Relaxed structures: GeSb2Se2Te2

One point defect at a time was put into GeSb2Se2Te2: Te vacancy (3-fold site); Sb interstitial; H interstitial. The perfect cell has 28 atoms. Its lattice was held, and the atoms relaxed.

A neutral Te vacancy (3-fold site) in GeSb2Se2Te2 (R3m), 28-atom cell, relaxed in rVV10:
{"group": "R3m", "cell": {"a": 8.453, "c": 40.339}, "sites": [["Ge", "3a", 0, 0, 0.568], ["Ge", "9b", 0.1683, 0.3367, 0.901], ["Sb", "3a", 0, 0, 0.4331], ["Sb", "3a", 0, 0, 0.9946], ["Sb", "9b", 0.1679, 0.3358, 0.3256], ["Sb", "9b", 0.1756, 0.3512, 0.7634], ["Se", "3a", 0, 0, 0.2879], ["Se", "3a", 0, 0, 0.871], ["Se", "9b", 0.0021, 0.501, 0.2878], ["Se", "9b", 0.0028, 0.5014, 0.8703], ["Te", "3a", 0, 0, 0.7145], ["Te", "9b", 0.1678, 0.3357, 0.0423], ["Te", "9b", 0.1694, 0.3389, 0.4731]]}

A neutral Sb interstitial in GeSb2Se2Te2 (R3m), 28-atom cell, relaxed in rVV10:
29
Lattice="4.2265 7.3205 0 4.2265 -7.3205 0 0 -4.8803 -13.4462" pbc="T T T"
Te 4.21 -7.336 -11.845
Te 6.403 -3.592 -11.836
Te 4.323 0.012 -11.836
Te 2.164 -3.636 -11.726
Sb 6.388 -6.078 -9.938
Sb 4.243 -2.436 -9.668
Sb 4.173 -9.749 -9.611
Sb 2.102 -6.161 -9.611
Te 4.331 -4.943 -7.984
Te 2.116 -1.107 -7.984
Te 4.129 2.378 -8.009
Te 6.358 -1.215 -7.812
Sb 3.394 -2.927 -5.87
Se 4.298 -7.285 -5.155
Se 5.485 3.161 -5.16
Se 6.422 -3.505 -4.954
Se 4.407 -0.015 -4.954
Ge 2.138 1.229 -3.824
Ge 6.457 1.077 -3.735
Ge 4.166 5.045 -3.735
Ge 4.52 -2.276 -3.515
Se 4.328 -4.858 -1.9
Se 2.188 -1.152 -1.9
Se 6.448 -1.164 -1.797
Se 4.239 2.442 -1.832
Sb 2.147 -3.647 -0.41
Sb 4.311 -7.277 -0.322
Sb 4.234 0.044 -0.258
Sb 2.16 3.636 -0.258

A neutral H interstitial in GeSb2Se2Te2 (R3m), 28-atom cell, relaxed in rVV10:
{"group": "R3", "cell": {"a": 8.453, "c": 40.339}, "sites": [["Ge", "3a", 0, 0, 0.5559], ["Ge", "9b", 0.0135, 0.5053, 0.571], ["H", "3a", 0, 0, 0.5948], ["Sb", "3a", 0, 0, 0.4268], ["Sb", "3a", 0, 0, 0.9896], ["Sb", "9b", 0.0007, 0.5003, 0.4304], ["Sb", "9b", 0.0034, 0.5011, 0.993], ["Se", "3a", 0, 0, 0.287], ["Se", "3a", 0, 0, 0.8712], ["Se", "9b", 0.1685, 0.3378, 0.2043], ["Se", "9b", 0.1714, 0.3441, 0.6194], ["Te", "3a", 0, 0, 0.1409], ["Te", "3a", 0, 0, 0.7085], ["Te", "9b", 0.0017, 0.501, 0.139], ["Te", "9b", 0.1669, 0.8331, 0.0411]]}
